Relaxed structures: Zr2NbSe6

In a sheet of Zr2NbSe6, one Se atom in 18 (next to 1 Nb and 2 Zr) was replaced by As, Te or I. All runs used one cell of 27 atoms, in which the atoms and the in-plane lattice relaxed.

A sheet of Zr2NbSe6, relaxed in r2SCAN:
27
Lattice="2.0938 -10.9005 0 8.4206 7.2688 0 0 0 16.2792" pbc="T T F"
Se 5.608 -6.458 6.532
Se 8.48 -4.023 6.547
Se 4.91 -2.824 6.532
Se 7.782 -0.389 6.547
Se 4.212 0.809 6.532
Se 7.084 3.244 6.547
Se 2.731 -8.894 6.559
Se 2.033 -5.261 6.559
Se 1.335 -1.627 6.559
Zr 4.875 -8.483 8.126
Nb 1.396 -7.267 8.14
Zr 4.177 -4.849 8.126
Nb 0.698 -3.634 8.14
Zr 3.479 -1.216 8.126
Nb 0 0 8.14
Zr 7.036 -2.416 8.153
Zr 6.338 1.217 8.153
Zr 5.64 4.851 8.153
Se 3.431 -6.876 9.732
Se 6.302 -4.441 9.748
Se 2.733 -3.243 9.732
Se 9.179 -2.004 9.72
Se 5.604 -0.807 9.748
Se 2.035 0.391 9.732
Se 8.481 1.629 9.72
Se 4.906 2.826 9.748
Se 7.783 5.263 9.72

A sheet of Zr2NbSe6, relaxed in PBEsol:
27
Lattice="2.0493 -10.669 0 8.2296 7.1121 0 0 0 16.2792" pbc="T T F"
Se 2.672 -8.706 6.539
Se 5.48 -6.322 6.506
Se 1.989 -5.149 6.539
Se 8.288 -3.939 6.52
Se 4.797 -2.766 6.506
Se 1.306 -1.593 6.539
Se 7.605 -0.383 6.52
Se 4.114 0.79 6.506
Se 6.922 3.173 6.52
Zr 4.768 -8.303 8.135
Nb 1.366 -7.113 8.14
Zr 4.085 -4.747 8.135
Nb 0.683 -3.556 8.14
Zr 6.877 -2.367 8.144
Zr 3.402 -1.19 8.135
Nb 0 0 8.14
Zr 6.194 1.19 8.144
Zr 5.511 4.746 8.144
Se 8.973 -1.964 9.74
Se 8.29 1.592 9.74
Se 7.607 5.149 9.74
Se 3.357 -6.73 9.759
Se 6.165 -4.347 9.774
Se 2.674 -3.174 9.759
Se 5.482 -0.791 9.774
Se 1.991 0.382 9.759
Se 4.799 2.766 9.774

A sheet of Zr2NbSe6, relaxed in r2SCAN+D3(BJ)-ATM:
27
Lattice="2.0846 -10.8529 0 8.3822 7.2367 0 0 0 16.2792" pbc="T T F"
Se 5.582 -6.43 6.527
Se 8.44 -4.005 6.542
Se 4.887 -2.812 6.527
Se 7.746 -0.388 6.542
Se 4.193 0.805 6.527
Se 7.051 3.23 6.542
Se 2.72 -8.855 6.555
Se 2.025 -5.238 6.555
Se 1.33 -1.62 6.555
Zr 4.853 -8.446 8.127
Nb 1.39 -7.235 8.14
Zr 4.158 -4.828 8.127
Nb 0.695 -3.618 8.14
Zr 3.463 -1.21 8.127
Nb 0 0 8.14
Zr 7.003 -2.406 8.152
Zr 6.309 1.212 8.152
Zr 5.614 4.829 8.152
Se 3.416 -6.846 9.737
Se 2.721 -3.228 9.737
Se 9.137 -1.996 9.724
Se 2.026 0.389 9.737
Se 8.442 1.622 9.724
Se 7.747 5.239 9.724
Se 6.274 -4.422 9.753
Se 5.579 -0.804 9.753
Se 4.885 2.814 9.753

As substituting for Se (next to 1 Nb and 2 Zr) in a sheet of Zr2NbSe6, 1 in 18, relaxed in r2SCAN:
27
Lattice="2.096 -10.9118 0 8.4444 7.2792 0 0 0 16.2792" pbc="T T F"
Se 5.585 -6.486 6.523
Se 8.47 -4.03 6.525
Se 4.881 -2.818 6.523
Se 7.813 -0.361 6.547
Se 4.243 0.815 6.541
Se 7.123 3.23 6.547
Se 2.733 -8.907 6.575
Se 2.037 -5.266 6.57
Se 1.335 -1.626 6.575
Zr 4.895 -8.482 8.149
Zr 7.759 -6.025 8.088
Zr 4.167 -4.857 8.128
Zr 7.07 -2.441 8.088
Zr 3.5 -1.22 8.149
Nb 0.176 0.034 8.196
Nb 9.803 0.017 8.16
Zr 6.316 1.213 8.171
Nb 9.112 3.616 8.16
Se 3.437 -6.875 9.736
Se 6.342 -4.439 9.708
Se 2.741 -3.253 9.736
Se 9.181 -1.987 9.695
Se 5.626 -0.816 9.738
Se 8.507 1.634 9.743
Se 4.923 2.843 9.738
Se 7.791 5.247 9.695
As 1.997 0.384 9.765

As substituting for Se (next to 1 Nb and 2 Zr) in a sheet of Zr2NbSe6, 1 in 18, relaxed in PBEsol:
27
Lattice="2.0469 -10.6565 0 8.2278 7.1052 0 0 0 16.2792" pbc="T T F"
Se 2.667 -8.697 6.535
Se 5.45 -6.335 6.502
Se 1.995 -5.142 6.546
Se 8.257 -3.939 6.497
Se 4.762 -2.753 6.502
Se 1.302 -1.59 6.535
Se 7.615 -0.358 6.517
Se 4.141 0.795 6.502
Se 6.941 3.154 6.517
Zr 4.77 -8.287 8.147
Zr 7.565 -5.889 8.102
Zr 4.052 -4.747 8.146
Zr 6.892 -2.383 8.102
Zr 3.408 -1.192 8.147
Nb 0.136 0.026 8.162
Nb 9.553 0.002 8.153
Zr 6.154 1.182 8.164
Nb 8.874 3.537 8.153
Se 8.96 -1.94 9.727
Se 7.603 5.122 9.727
Se 3.365 -6.723 9.769
Se 6.197 -4.334 9.751
Se 2.681 -3.165 9.769
Se 5.481 -0.792 9.773
As 1.935 0.372 9.789
Se 8.294 1.593 9.76
Se 4.797 2.766 9.773

As substituting for Se (next to 1 Nb and 2 Zr) in a sheet of Zr2NbSe6, 1 in 18, relaxed in r2SCAN+D3(BJ)-ATM:
27
Lattice="2.0871 -10.8656 0 8.4074 7.2482 0 0 0 16.2792" pbc="T T F"
Se 5.561 -6.459 6.519
Se 8.434 -4.013 6.52
Se 4.859 -2.806 6.519
Se 7.778 -0.36 6.542
Se 4.223 0.811 6.537
Se 7.092 3.216 6.542
Se 2.721 -8.869 6.571
Se 2.03 -5.243 6.567
Se 1.329 -1.619 6.571
Zr 7.724 -6.001 8.086
Zr 4.149 -4.836 8.129
Zr 7.038 -2.43 8.086
Zr 4.875 -8.448 8.151
Zr 3.485 -1.212 8.151
Nb 0.17 0.033 8.196
Nb 9.765 0.013 8.159
Zr 6.292 1.209 8.169
Nb 9.075 3.606 8.159
Se 3.423 -6.846 9.742
Se 6.315 -4.42 9.713
Se 2.73 -3.239 9.742
Se 9.139 -1.98 9.699
Se 5.603 -0.813 9.743
Se 8.469 1.627 9.743
Se 4.903 2.831 9.743
Se 7.755 5.225 9.699
As 1.987 0.382 9.769

Te substituting for Se (next to 1 Nb and 2 Zr) in a sheet of Zr2NbSe6, 1 in 18, relaxed in r2SCAN:
27
Lattice="2.1002 -10.9337 0 8.4474 7.2911 0 0 0 16.2792" pbc="T T F"
Se 5.624 -6.474 6.513
Se 2.044 -5.276 6.534
Se 8.506 -4.035 6.538
Se 4.925 -2.837 6.513
Se 7.807 -0.382 6.531
Se 4.209 0.809 6.543
Se 7.11 3.248 6.531
Se 2.74 -8.935 6.591
Se 1.335 -1.62 6.591
Zr 4.899 -8.476 8.11
Nb 1.393 -7.252 8.127
Zr 4.201 -4.862 8.107
Nb 0.707 -3.682 8.127
Zr 7.07 -2.421 8.128
Zr 3.51 -1.246 8.11
Zr 6.351 1.22 8.135
Zr 5.67 4.868 8.128
Nb 10.53 -3.646 8.16
Se 3.431 -6.88 9.714
Se 6.324 -4.454 9.718
Se 2.738 -3.272 9.714
Se 9.184 -1.985 9.704
Se 5.639 -0.812 9.727
Se 8.498 1.632 9.715
Se 4.936 2.844 9.727
Se 7.794 5.246 9.704
Te 2.044 0.393 10.028

Te substituting for Se (next to 1 Nb and 2 Zr) in a sheet of Zr2NbSe6, 1 in 18, relaxed in PBEsol:
27
Lattice="2.0528 -10.6874 0 8.2444 7.1244 0 0 0 16.2792" pbc="T T F"
Se 5.486 -6.329 6.488
Se 1.994 -5.158 6.524
Se 8.3 -3.947 6.509
Se 4.803 -2.776 6.488
Se 7.622 -0.38 6.502
Se 4.112 0.79 6.511
Se 6.938 3.177 6.502
Se 2.68 -8.736 6.559
Se 1.305 -1.581 6.559
Zr 4.792 -8.285 8.116
Zr 4.09 -4.755 8.122
Nb 10.287 -3.565 8.148
Zr 6.899 -2.374 8.122
Zr 3.434 -1.217 8.116
Nb 9.605 0.01 8.13
Zr 6.205 1.192 8.126
Nb 8.925 3.549 8.13
Zr 5.528 4.761 8.122
Se 3.355 -6.733 9.746
Se 6.18 -4.354 9.75
Se 2.674 -3.191 9.746
Se 8.966 -1.944 9.731
Se 8.299 1.594 9.732
Se 7.608 5.128 9.731
Se 5.505 -0.79 9.757
Se 4.82 2.773 9.757
Te 1.993 0.383 10.047

Te substituting for Se (next to 1 Nb and 2 Zr) in a sheet of Zr2NbSe6, 1 in 18, relaxed in r2SCAN+D3(BJ)-ATM:
27
Lattice="2.0908 -10.8848 0 8.4081 7.2582 0 0 0 16.2792" pbc="T T F"
Se 5.598 -6.446 6.508
Se 2.036 -5.252 6.531
Se 8.467 -4.017 6.533
Se 4.903 -2.824 6.508
Se 7.771 -0.381 6.526
Se 4.191 0.805 6.538
Se 7.077 3.233 6.526
Se 2.728 -8.894 6.586
Se 1.33 -1.613 6.586
Zr 4.876 -8.439 8.111
Zr 4.18 -4.84 8.108
Zr 7.035 -2.411 8.127
Zr 3.493 -1.24 8.111
Nb 9.793 0.036 8.128
Zr 6.321 1.214 8.135
Nb 9.109 3.595 8.128
Zr 5.641 4.846 8.127
Nb 10.481 -3.63 8.158
Se 3.417 -6.849 9.718
Se 6.297 -4.434 9.723
Se 2.727 -3.257 9.718
Se 9.141 -1.977 9.709
Se 5.613 -0.809 9.733
Se 8.458 1.625 9.719
Se 4.914 2.831 9.733
Se 7.758 5.223 9.709
Te 2.036 0.391 10.032

I substituting for Se (next to 1 Nb and 2 Zr) in a sheet of Zr2NbSe6, 1 in 18, relaxed in r2SCAN (doubtful: the cells may differ in a second way, such as a distortion that only some of them made, so their differences needn't come from the stated change):
27
Lattice="2.109 -10.9795 0 8.4773 7.3206 0 0 0 16.2792" pbc="T T F"
Se 2.144 -5.28 6.42
Se 5.686 -6.488 6.507
Se 8.502 -4.059 6.531
Se 4.987 -2.846 6.507
Se 2.737 -8.966 6.642
Se 1.33 -1.637 6.642
Se 7.827 -0.375 6.558
Se 4.21 0.809 6.58
Se 7.131 3.248 6.558
Zr 4.897 -8.436 8.046
Zr 3.531 -1.33 8.046
Nb 1.353 -7.037 8.1
Zr 4.248 -4.876 8.114
Nb 0.759 -3.942 8.1
Nb 10.414 -3.692 8.106
Zr 6.354 1.22 8.147
Zr 7.112 -2.398 8.203
Zr 5.717 4.862 8.203
Se 3.449 -6.889 9.689
Se 6.342 -4.474 9.734
Se 2.76 -3.303 9.689
Se 9.259 -1.984 9.672
Se 5.636 -0.83 9.732
Se 4.928 2.859 9.732
Se 7.865 5.273 9.672
Se 8.466 1.626 9.805
I 2.087 0.401 10.033

I substituting for Se (next to 1 Nb and 2 Zr) in a sheet of Zr2NbSe6, 1 in 18, relaxed in PBEsol:
27
Lattice="2.0547 -10.6971 0 8.2642 7.1333 0 0 0 16.2792" pbc="T T F"
Se 5.507 -6.317 6.48
Se 2 -5.162 6.518
Se 8.298 -3.952 6.468
Se 4.83 -2.789 6.48
Se 7.635 -0.383 6.5
Se 4.109 0.789 6.538
Se 6.949 3.185 6.5
Se 2.694 -8.757 6.587
Se 1.312 -1.565 6.587
Zr 4.819 -8.235 8.098
Zr 4.099 -4.758 8.136
Nb 10.167 -3.593 8.124
Zr 6.917 -2.369 8.142
Zr 3.48 -1.262 8.098
Nb 9.628 0.017 8.11
Zr 6.236 1.198 8.124
Nb 8.949 3.551 8.11
Zr 5.547 4.763 8.142
Se 3.369 -6.735 9.744
Se 2.689 -3.193 9.744
Se 8.989 -1.953 9.738
Se 8.323 1.599 9.728
Se 7.625 5.144 9.738
Se 6.185 -4.358 9.76
Se 5.523 -0.797 9.758
Se 4.835 2.787 9.758
I 2.014 0.387 10.059

I substituting for Se (next to 1 Nb and 2 Zr) in a sheet of Zr2NbSe6, 1 in 18, relaxed in r2SCAN+D3(BJ)-ATM (doubtful: the cells may differ in a second way, such as a distortion that only some of them made, so their differences needn't come from the stated change):
27
Lattice="2.0985 -10.9248 0 8.4357 7.2843 0 0 0 16.2792" pbc="T T F"
Se 2.131 -5.255 6.421
Se 5.657 -6.456 6.502
Se 8.461 -4.039 6.526
Se 4.961 -2.833 6.502
Se 2.726 -8.919 6.634
Se 1.326 -1.63 6.634
Se 7.788 -0.375 6.551
Se 4.19 0.805 6.574
Se 7.095 3.234 6.551
Zr 4.873 -8.396 8.051
Nb 1.348 -7.014 8.101
Zr 4.228 -4.852 8.115
Nb 0.752 -3.911 8.101
Nb 10.368 -3.672 8.104
Zr 3.514 -1.321 8.051
Zr 6.322 1.214 8.146
Zr 7.076 -2.387 8.199
Zr 5.688 4.839 8.199
Se 3.432 -6.856 9.697
Se 6.312 -4.452 9.74
Se 2.746 -3.285 9.697
Se 9.211 -1.973 9.678
Se 5.609 -0.825 9.739
Se 4.905 2.844 9.739
Se 7.825 5.246 9.678
Se 8.427 1.619 9.805
I 2.074 0.398 10.037
